Au2Cu3NiSn2 (Amm2)

The starting structure is that of Cu3Sn (P6_3/mmc), with 1/3 of the Cu replaced by Au and 1/6 of the Cu replaced by Ni in one ordered arrangement.

How was it computed?
r2SCAN: meta-GGA DFT (our DFT code), gave the structure
HSE06: hybrid DFT (our DFT code), relaxed for itself
PBEsol: plane-wave DFT (our DFT code), relaxed for itself

Computing times, on virtual CPUs of a shared AMD EPYC server
Method | k-points | One run
r2SCAN (our DFT code) | 8×7×7 | 2.1 min on 1 CPU
PBEsol (our DFT code) | 8×7×7 | 1.7 min on 1 CPU
MS-PBEl (VASP) | 8×7×7 | not given
r2SCAN+rVV10 (our DFT code) | 8×7×7 | 90 s on 1 CPU
HSE06 (our DFT code) | 7×6×6 | 2.3 min on 6 CPUs
HSE12+SOC (our DFT code) | 7×6×6 | 7.7 min on 16 CPUs
One run is the wall time to compute the 8-atom cell from scratch, at fixed geometry with those k-points, plus any analysis of its bands, orbitals and charges, which differs between methods.

The properties listed below are for a state with no moment on Ni. HSE06 tends to make a metal's bands too wide and its moments too large, so a GGA is often nearer to measurement. The density of states is a broadened average over interpolated bands, and can be 20% or more from the value at the Fermi level itself.

Where are the atoms?
The crystal is orthorhombic (Amm2). Its primitive cell in fractional coordinates:
a, b, c = 4.262, 5.872, 5.872 Å; α, β, γ = 58.59°, 90°, 90°
Ni 0.5 0.1827 0.1827
Cu 0.5 0.1385 0.6823
Cu 0 0.8481 0.8481
Cu 0.5 0.6823 0.1385
Sn 0.5 0.6782 0.6782
Sn 0 0.3277 0.3277
Au 0 0.3128 0.8297
Au 0 0.8297 0.3128

What is known of its stability?
At 0 K, PBEsol finds no imaginary vibration at the zone centre, though the machine-learned potential MACE-MPA-0 finds a vibration that is very soft or unstable. In r2SCAN it is unstable against its elements.

What does the calculation predict?
Property | r2SCAN | HSE06 | PBEsol
Formation energy (eV/atom) | 0.036 | −0.050 | −0.029
Volume per atom (Å³) | 15.68 | 15.74 | 15.34
Bulk modulus (GPa) | 119 | n/a | 132
Density of states at E_F (states/eV per atom) | 0.39 | 0.30 | 0.40
Shear modulus (GPa) | 24 | n/a | 27
Debye temperature from elasticity (K) | 192 | n/a | 203

It has no band gap in r2SCAN. It has none in HSE06 or HSE12+SOC either.